Relaxed structures: Pt2Si3C3Sn2

Biaxial strain was applied to Pt2Si3C3Sn2 in the (11-20) plane. Positive strain is tensile. Indices refer to the conventional cell of the ordered crystal (P3m1). The atoms and the rest of the lattice relaxed, so that the only stress is the imposed one.

Pt2Si3C3Sn2 (P3m1), -2.4% biaxial strain in the (11-20) plane, relaxed in rVV10:
{"group": "Cm", "cell": {"a": 5.516, "b": 3.332, "c": 16.403, "beta": 90.0}, "sites": [["C", "2a", 0.1856, 0.5, 0.7472], ["C", "2a", 0.3438, 0, 0.5978], ["C", "2a", 0.3496, 0, 0.896], ["Pt", "2a", 0.1114, 0.5, 0.119], ["Pt", "2a", 0.4959, 0.5, 0.347], ["Si", "2a", 0.1799, 0.5, 0.6328], ["Si", "2a", 0.3501, 0, 0.7845], ["Si", "2a", 0.4518, 0.5, 0.2054], ["Sn", "2a", 0.193, 0.5, 0.9575], ["Sn", "2a", 0.3388, 0, 0.4629]]}

Pt2Si3C3Sn2 (P3m1), -1.2% biaxial strain in the (11-20) plane, relaxed in rVV10:
{"group": "Cm", "cell": {"a": 5.583, "b": 3.298, "c": 16.605, "beta": 90.0}, "sites": [["C", "2a", 0.1734, 0.5, 0.7468], ["C", "2a", 0.3366, 0, 0.5981], ["C", "2a", 0.3386, 0, 0.8951], ["Pt", "2a", 0.1466, 0.5, 0.1195], ["Pt", "2a", 0.4983, 0.5, 0.3474], ["Si", "2a", 0.1711, 0.5, 0.6331], ["Si", "2a", 0.3391, 0, 0.7843], ["Si", "2a", 0.4838, 0.5, 0.2057], ["Sn", "2a", 0.1768, 0.5, 0.9566], ["Sn", "2a", 0.3357, 0, 0.4634]]}

Pt2Si3C3Sn2 (P3m1), +1.2% biaxial strain in the (11-20) plane, relaxed in rVV10:
{"group": "Cm", "cell": {"a": 5.719, "b": 3.225, "c": 17.008, "beta": 90.0}, "sites": [["C", "2a", 0.1656, 0.5, 0.1064], ["C", "2a", 0.1661, 0.5, 0.4009], ["C", "2a", 0.3347, 0, 0.2534], ["Pt", "2a", 0.3289, 0, 0.88], ["Pt", "2a", 0.4993, 0.5, 0.654], ["Si", "2a", 0.167, 0.5, 0.2158], ["Si", "2a", 0.3335, 0, 0.3661], ["Si", "2a", 0.4992, 0.5, 0.7941], ["Sn", "2a", 0.1682, 0.5, 0.5359], ["Sn", "2a", 0.3374, 0, 0.0434]]}

Pt2Si3C3Sn2 (P3m1), +2.4% biaxial strain in the (11-20) plane, relaxed in rVV10:
{"group": "Cm", "cell": {"a": 5.787, "b": 3.191, "c": 17.21, "beta": 90.0}, "sites": [["C", "2a", 0.1629, 0.5, 0.107], ["C", "2a", 0.1646, 0.5, 0.4], ["C", "2a", 0.3343, 0, 0.2532], ["Pt", "2a", 0.0004, 0, 0.6554], ["Pt", "2a", 0.3281, 0, 0.8799], ["Si", "2a", 0.0018, 0, 0.7942], ["Si", "2a", 0.1661, 0.5, 0.2157], ["Si", "2a", 0.3324, 0, 0.3655], ["Sn", "2a", 0.17, 0.5, 0.5355], ["Sn", "2a", 0.3391, 0, 0.0436]]}

Pt2Si3C3Sn2 (P3m1), +2.4% biaxial strain in the (11-20) plane, other dimensions held, relaxed in rVV10:
{"group": "Cm", "cell": {"a": 5.787, "b": 3.263, "c": 17.21, "beta": 90.0}, "sites": [["C", "2a", 0.1655, 0.5, 0.1066], ["C", "2a", 0.1663, 0.5, 0.4005], ["C", "2a", 0.3343, 0, 0.2534], ["Pt", "2a", 0.329, 0, 0.8786], ["Pt", "2a", 0.4997, 0.5, 0.6541], ["Si", "2a", 0.167, 0.5, 0.2157], ["Si", "2a", 0.3333, 0, 0.366], ["Si", "2a", 0.4991, 0.5, 0.7943], ["Sn", "2a", 0.1684, 0.5, 0.5368], ["Sn", "2a", 0.3373, 0, 0.044]]}
